Relaxed structures: BaLaSi2

In BaLaSi2, every Ba atom was replaced by Ca or Sr. Each began in the structure of BaLaSi2, and the atoms and the lattice relaxed within its symmetry.

BaLaSi2 (Cmcm), relaxed in r2SCAN+D3(BJ):
{"group": "Cmcm", "cell": {"a": 4.641, "b": 14.689, "c": 6.723}, "sites": [["Ba", "4c", 0, 0.224, 0.75], ["La", "4c", 0, 0.0478, 0.25], ["Si", "8f", 0, 0.4227, 0.0683]]}

BaLaSi2 (Cmcm), relaxed in HISS:
{"group": "Cmcm", "cell": {"a": 4.62, "b": 14.912, "c": 6.738}, "sites": [["Ba", "4c", 0, 0.2218, 0.75], ["La", "4c", 0, 0.0476, 0.25], ["Si", "8f", 0, 0.4243, 0.0689]]}

BaLaSi2 (Cmcm), relaxed in HSE06:
{"group": "Cmcm", "cell": {"a": 4.609, "b": 14.918, "c": 6.751}, "sites": [["Ba", "4c", 0, 0.2218, 0.75], ["La", "4c", 0, 0.0478, 0.25], ["Si", "8f", 0, 0.4239, 0.0684]]}

CaLaSi2 (Cmcm), relaxed in HISS:
{"group": "Cmcm", "cell": {"a": 4.525, "b": 13.299, "c": 6.614}, "sites": [["Ca", "4c", 0, 0.2229, 0.75], ["La", "4c", 0, 0.0528, 0.25], ["Si", "8f", 0, 0.4092, 0.0685]]}

CaLaSi2 (Cmcm), relaxed in HSE06:
{"group": "Cmcm", "cell": {"a": 4.518, "b": 13.3, "c": 6.62}, "sites": [["Ca", "4c", 0, 0.2233, 0.75], ["La", "4c", 0, 0.053, 0.25], ["Si", "8f", 0, 0.4088, 0.068]]}

SrLaSi2 (Cmcm), relaxed in PBEsol:
{"group": "Cmcm", "cell": {"a": 4.543, "b": 13.816, "c": 6.628}, "sites": [["La", "4c", 0, 0.0503, 0.25], ["Si", "8f", 0, 0.4159, 0.0661], ["Sr", "4c", 0, 0.2246, 0.75]]}

SrLaSi2 (Cmcm), relaxed in r2SCAN+D3(BJ):
{"group": "Cmcm", "cell": {"a": 4.605, "b": 13.834, "c": 6.657}, "sites": [["La", "4c", 0, 0.0497, 0.25], ["Si", "8f", 0, 0.4148, 0.0675], ["Sr", "4c", 0, 0.2251, 0.75]]}

SrLaSi2 (Cmcm), relaxed in HISS:
{"group": "Cmcm", "cell": {"a": 4.587, "b": 14.069, "c": 6.673}, "sites": [["La", "4c", 0, 0.0493, 0.25], ["Si", "8f", 0, 0.4171, 0.0681], ["Sr", "4c", 0, 0.2236, 0.75]]}

SrLaSi2 (Cmcm), relaxed in HSE06:
{"group": "Cmcm", "cell": {"a": 4.579, "b": 14.09, "c": 6.682}, "sites": [["La", "4c", 0, 0.0494, 0.25], ["Si", "8f", 0, 0.4169, 0.0676], ["Sr", "4c", 0, 0.2239, 0.75]]}

CaLaSi2 (Cmcm), held on the lattice of BaLaSi2, relaxed in r2SCAN:
{"group": "Cmcm", "cell": {"a": 4.666, "b": 14.847, "c": 6.754}, "sites": [["Ca", "4c", 0, 0.2097, 0.75], ["La", "4c", 0, 0.0486, 0.25], ["Si", "8f", 0, 0.4164, 0.0685]]}

CaLaSi2 (Cmcm), held on the lattice of BaLaSi2, relaxed in PBEsol:
{"group": "Cmcm", "cell": {"a": 4.56, "b": 14.596, "c": 6.695}, "sites": [["Ca", "4c", 0, 0.2116, 0.75], ["La", "4c", 0, 0.0501, 0.25], ["Si", "8f", 0, 0.4174, 0.0669]]}

CaLaSi2 (Cmcm), held on the lattice of BaLaSi2, relaxed in r2SCAN+D3(BJ):
{"group": "Cmcm", "cell": {"a": 4.641, "b": 14.689, "c": 6.723}, "sites": [["Ca", "4c", 0, 0.2145, 0.75], ["La", "4c", 0, 0.0474, 0.25], ["Si", "8f", 0, 0.4127, 0.0685]]}

CaLaSi2 (Cmcm), held on the lattice of BaLaSi2, relaxed in HISS:
{"group": "Cmcm", "cell": {"a": 4.619, "b": 14.909, "c": 6.74}, "sites": [["Ca", "4c", 0, 0.206, 0.75], ["La", "4c", 0, 0.0507, 0.25], ["Si", "8f", 0, 0.421, 0.0686]]}

CaLaSi2 (Cmcm), held on the lattice of BaLaSi2, relaxed in HSE06:
{"group": "Cmcm", "cell": {"a": 4.609, "b": 14.921, "c": 6.752}, "sites": [["Ca", "4c", 0, 0.2067, 0.75], ["La", "4c", 0, 0.0507, 0.25], ["Si", "8f", 0, 0.4202, 0.0682]]}
